Relaxed structures: InSiTe3

The amount of Bi in InSiTe3 was varied, by putting it in place of one Si atom in cells of 60, 30 and 20 atoms. In each cell the atoms and the lattice relaxed.

InSiTe3 (P-31m), relaxed in r2SCAN+D4 (our DFT code):
{"group": "P-31m", "cell": {"a": 7.085, "c": 7.275}, "sites": [["In", "2c", "1/3", "2/3", 0], ["Si", "2e", 0, 0, 0.1588], ["Te", "6k", 0, 0.3384, 0.2602]]}

Bi substituting for Si in InSiTe3 (P-31m), 8.33% Bi, spin-polarized, relaxed in r2SCAN+D3(BJ) (our DFT code):
{"group": "R3m", "cell": {"a": 12.341, "c": 43.293}, "sites": [["Bi", "3a", 0, 0, 0.0441], ["In", "18c", 0.001, 0.3335, 0.5], ["In", "18c", 0.0028, 0.3336, 0.3315], ["Si", "3a", 0, 0, 0.1403], ["Si", "3a", 0, 0, 0.1937], ["Si", "3a", 0, 0, 0.3059], ["Si", "3a", 0, 0, 0.3592], ["Si", "3a", 0, 0, 0.4727], ["Si", "3a", 0, 0, 0.526], ["Si", "3a", 0, 0, 0.6378], ["Si", "3a", 0, 0, 0.6911], ["Si", "3a", 0, 0, 0.8084], ["Si", "3a", 0, 0, 0.8616], ["Si", "3a", 0, 0, 0.9813], ["Te", "9b", 0.1079, 0.554, 0.1228], ["Te", "9b", 0.1087, 0.2174, 0.9588], ["Te", "9b", 0.1089, 0.5544, 0.7898], ["Te", "9b", 0.1093, 0.5547, 0.9548], ["Te", "9b", 0.1096, 0.5548, 0.2874], ["Te", "9b", 0.1101, 0.555, 0.4573], ["Te", "9b", 0.1978, 0.3956, 0.7103], ["Te", "9b", 0.2205, 0.4409, 0.5443], ["Te", "9b", 0.2206, 0.4411, 0.8768], ["Te", "9b", 0.2208, 0.4417, 0.0423], ["Te", "9b", 0.2209, 0.4419, 0.2097], ["Te", "9b", 0.2214, 0.4427, 0.3754]]}

Bi substituting for Si in InSiTe3 (P-31m), 8.33% Bi, spin-polarized, relaxed in rVV10 (our DFT code):
{"group": "R3m", "cell": {"a": 12.58, "c": 42.94}, "sites": [["Bi", "3a", 0, 0, 0.0439], ["In", "18c", 0.0003, 0.3359, 0.9979], ["In", "18c", 0.0012, 0.3335, 0.5002], ["Si", "3a", 0, 0, 0.1399], ["Si", "3a", 0, 0, 0.1945], ["Si", "3a", 0, 0, 0.3052], ["Si", "3a", 0, 0, 0.3598], ["Si", "3a", 0, 0, 0.4718], ["Si", "3a", 0, 0, 0.5264], ["Si", "3a", 0, 0, 0.6374], ["Si", "3a", 0, 0, 0.6918], ["Si", "3a", 0, 0, 0.8086], ["Si", "3a", 0, 0, 0.863], ["Si", "3a", 0, 0, 0.9795], ["Te", "9b", 0.1087, 0.5543, 0.1212], ["Te", "9b", 0.1088, 0.2177, 0.9568], ["Te", "9b", 0.1099, 0.5549, 0.7885], ["Te", "9b", 0.1103, 0.5552, 0.9532], ["Te", "9b", 0.1108, 0.2215, 0.7896], ["Te", "9b", 0.1109, 0.5554, 0.2859], ["Te", "9b", 0.1978, 0.3955, 0.7117], ["Te", "9b", 0.2208, 0.4416, 0.5463], ["Te", "9b", 0.221, 0.442, 0.8784], ["Te", "9b", 0.2213, 0.4427, 0.0437], ["Te", "9b", 0.2215, 0.443, 0.2111], ["Te", "9b", 0.2219, 0.4437, 0.3769]]}

Bi substituting for Si in InSiTe3 (P-31m), 8.33% Bi, spin-polarized, relaxed in r2SCAN+D4 (our DFT code):
{"group": "R3m", "cell": {"a": 12.362, "c": 43.652}, "sites": [["Bi", "3a", 0, 0, 0.0438], ["In", "18c", 0.001, 0.3335, 0.5], ["In", "18c", 0.0028, 0.3337, 0.3315], ["Si", "3a", 0, 0, 0.1405], ["Si", "3a", 0, 0, 0.1935], ["Si", "3a", 0, 0, 0.3061], ["Si", "3a", 0, 0, 0.359], ["Si", "3a", 0, 0, 0.4729], ["Si", "3a", 0, 0, 0.5259], ["Si", "3a", 0, 0, 0.6379], ["Si", "3a", 0, 0, 0.6908], ["Si", "3a", 0, 0, 0.8084], ["Si", "3a", 0, 0, 0.8612], ["Si", "3a", 0, 0, 0.9815], ["Te", "9b", 0.1081, 0.5541, 0.1232], ["Te", "9b", 0.1086, 0.2172, 0.9592], ["Te", "9b", 0.109, 0.5545, 0.7902], ["Te", "9b", 0.1095, 0.5547, 0.9552], ["Te", "9b", 0.1098, 0.5549, 0.2877], ["Te", "9b", 0.1101, 0.555, 0.4576], ["Te", "9b", 0.1978, 0.3957, 0.71], ["Te", "9b", 0.2206, 0.4412, 0.5439], ["Te", "9b", 0.2207, 0.4414, 0.8765], ["Te", "9b", 0.2209, 0.4419, 0.0419], ["Te", "9b", 0.221, 0.442, 0.2094], ["Te", "9b", 0.2215, 0.443, 0.375]]}

Bi substituting for Si in InSiTe3 (P-31m), 8.33% Bi, spin-polarized, relaxed in HSE06+D3(BJ) (our DFT code):
{"group": "R3m", "cell": {"a": 12.137, "c": 41.421}, "sites": [["Bi", "3a", 0, 0, 0.9537], ["In", "18c", 0.0003, 0.3348, 0.8333], ["In", "18c", 0.0028, 0.3338, 0.3356], ["Si", "3a", 0, 0, 0.0188], ["Si", "3a", 0, 0, 0.1367], ["Si", "3a", 0, 0, 0.1918], ["Si", "3a", 0, 0, 0.3073], ["Si", "3a", 0, 0, 0.3626], ["Si", "3a", 0, 0, 0.4732], ["Si", "3a", 0, 0, 0.5286], ["Si", "3a", 0, 0, 0.6398], ["Si", "3a", 0, 0, 0.6952], ["Si", "3a", 0, 0, 0.8049], ["Si", "3a", 0, 0, 0.8603], ["Te", "9b", 0.0606, 0.5303, 0.6219], ["Te", "9b", 0.1054, 0.5527, 0.787], ["Te", "9b", 0.1055, 0.5528, 0.4547], ["Te", "9b", 0.1063, 0.5531, 0.2894], ["Te", "9b", 0.1069, 0.5535, 0.1221], ["Te", "9b", 0.1072, 0.5536, 0.956], ["Te", "9b", 0.2178, 0.1089, 0.0433], ["Te", "9b", 0.2197, 0.4394, 0.2126], ["Te", "9b", 0.2203, 0.4406, 0.5452], ["Te", "9b", 0.2206, 0.4412, 0.3805], ["Te", "9b", 0.221, 0.442, 0.0476], ["Te", "9b", 0.2213, 0.4426, 0.8775]]}

Bi substituting for Si in InSiTe3 (P-31m), 16.7% Bi, spin-polarized, relaxed in r2SCAN+D3(BJ) (our DFT code):
{"group": "R3m", "cell": {"a": 12.421, "c": 21.622}, "sites": [["Bi", "3a", 0, 0, 0.0872], ["In", "18c", 0.0028, 0.3343, 0.3297], ["Si", "3a", 0, 0, 0.2759], ["Si", "3a", 0, 0, 0.3827], ["Si", "3a", 0, 0, 0.6153], ["Si", "3a", 0, 0, 0.7218], ["Si", "3a", 0, 0, 0.9615], ["Te", "9b", 0.0631, 0.5316, 0.7526], ["Te", "9b", 0.1082, 0.5541, 0.4194], ["Te", "9b", 0.1096, 0.5548, 0.0838], ["Te", "9b", 0.2174, 0.1087, 0.9171], ["Te", "9b", 0.2214, 0.1107, 0.5782], ["Te", "9b", 0.2221, 0.4441, 0.908]]}

Bi substituting for Si in InSiTe3 (P-31m), 16.7% Bi, spin-polarized, relaxed in rVV10 (our DFT code):
{"group": "R3m", "cell": {"a": 12.667, "c": 21.397}, "sites": [["Bi", "3a", 0, 0, 0.0879], ["In", "18c", 0.0029, 0.3354, 0.3293], ["Si", "3a", 0, 0, 0.2752], ["Si", "3a", 0, 0, 0.3847], ["Si", "3a", 0, 0, 0.6159], ["Si", "3a", 0, 0, 0.725], ["Si", "3a", 0, 0, 0.9583], ["Te", "9b", 0.0631, 0.5315, 0.7548], ["Te", "9b", 0.1089, 0.5544, 0.4236], ["Te", "9b", 0.1103, 0.5551, 0.0872], ["Te", "9b", 0.2174, 0.1087, 0.9128], ["Te", "9b", 0.2193, 0.1097, 0.5757], ["Te", "9b", 0.2212, 0.1106, 0.2384]]}

Bi substituting for Si in InSiTe3 (P-31m), 16.7% Bi, spin-polarized, relaxed in r2SCAN+D4 (our DFT code):
{"group": "R3m", "cell": {"a": 12.441, "c": 21.804}, "sites": [["Bi", "3a", 0, 0, 0.0867], ["In", "18c", 0.0028, 0.3341, 0.3298], ["Si", "3a", 0, 0, 0.2761], ["Si", "3a", 0, 0, 0.382], ["Si", "3a", 0, 0, 0.6154], ["Si", "3a", 0, 0, 0.7211], ["Si", "3a", 0, 0, 0.9621], ["Te", "9b", 0.0633, 0.5316, 0.7521], ["Te", "9b", 0.1085, 0.5543, 0.4186], ["Te", "9b", 0.1099, 0.555, 0.083], ["Te", "9b", 0.2171, 0.1086, 0.918], ["Te", "9b", 0.2215, 0.1107, 0.5788], ["Te", "9b", 0.2221, 0.4442, 0.9087]]}

Bi substituting for Si in InSiTe3 (P-31m), 16.7% Bi, spin-polarized, relaxed in HSE06+D3(BJ) (our DFT code):
{"group": "R3m", "cell": {"a": 12.209, "c": 20.726}, "sites": [["Bi", "3a", 0, 0, 0.0904], ["In", "18c", 0.0032, 0.3353, 0.3288], ["Si", "3a", 0, 0, 0.2761], ["Si", "3a", 0, 0, 0.3867], ["Si", "3a", 0, 0, 0.6149], ["Si", "3a", 0, 0, 0.7251], ["Si", "3a", 0, 0, 0.9603], ["Te", "9b", 0.0614, 0.5307, 0.7544], ["Te", "9b", 0.1056, 0.5528, 0.4229], ["Te", "9b", 0.1068, 0.5534, 0.0878], ["Te", "9b", 0.2184, 0.1092, 0.9126], ["Te", "9b", 0.2216, 0.4432, 0.9052], ["Te", "9b", 0.2221, 0.1111, 0.575]]}

Bi substituting for Si in InSiTe3 (P-31m), 25% Bi, spin-polarized, relaxed in r2SCAN+D3(BJ) (our DFT code):
{"group": "P31m", "cell": {"a": 7.182, "c": 14.458}, "sites": [["Bi", "1a", 0, 0, 0.1256], ["In", "2b", "1/3", "2/3", 0.5001], ["In", "2b", "1/3", "2/3", 0.9826], ["Si", "1a", 0, 0, 0.4242], ["Si", "1a", 0, 0, 0.5837], ["Si", "1a", 0, 0, 0.9366], ["Te", "3c", 0, 0.3384, 0.6305], ["Te", "3c", 0, 0.4104, 0.1218], ["Te", "3c", 0, 0.6662, 0.3714], ["Te", "3c", 0, 0.6799, 0.8645]]}

Bi substituting for Si in InSiTe3 (P-31m), 25% Bi, spin-polarized, relaxed in rVV10 (our DFT code):
{"group": "P31m", "cell": {"a": 7.322, "c": 14.351}, "sites": [["Bi", "1a", 0, 0, 0.1271], ["In", "2b", "1/3", "2/3", 0.5007], ["In", "2b", "1/3", "2/3", 0.9807], ["Si", "1a", 0, 0, 0.4242], ["Si", "1a", 0, 0, 0.5872], ["Si", "1a", 0, 0, 0.9331], ["Te", "3c", 0, 0.3373, 0.6359], ["Te", "3c", 0, 0.4096, 0.1256], ["Te", "3c", 0, 0.6684, 0.3681], ["Te", "3c", 0, 0.6801, 0.859]]}

Bi substituting for Si in InSiTe3 (P-31m), 25% Bi, spin-polarized, relaxed in LDA (VASP):
{"group": "P31m", "cell": {"a": 7.069, "c": 13.934}, "sites": [["Bi", "1a", 0, 0, 0.1375], ["In", "2b", "1/3", "2/3", 0.5011], ["In", "2b", "1/3", "2/3", 0.9753], ["Si", "1a", 0, 0, 0.4253], ["Si", "1a", 0, 0, 0.5906], ["Si", "1a", 0, 0, 0.9397], ["Te", "3c", 0, 0.3441, 0.638], ["Te", "3c", 0, 0.4185, 0.1232], ["Te", "3c", 0, 0.6636, 0.3676], ["Te", "3c", 0, 0.6819, 0.856]]}

Bi substituting for Si in InSiTe3 (P-31m), 25% Bi, spin-polarized, relaxed in r2SCAN+D4 (our DFT code):
{"group": "P31m", "cell": {"a": 7.195, "c": 14.577}, "sites": [["Bi", "1a", 0, 0, 0.1245], ["In", "2b", "1/3", "2/3", 0.5002], ["In", "2b", "1/3", "2/3", 0.983], ["Si", "1a", 0, 0, 0.4244], ["Si", "1a", 0, 0, 0.5827], ["Si", "1a", 0, 0, 0.9369], ["Te", "3c", 0, 0.3379, 0.6294], ["Te", "3c", 0, 0.4101, 0.121], ["Te", "3c", 0, 0.6663, 0.3723], ["Te", "3c", 0, 0.68, 0.8657]]}
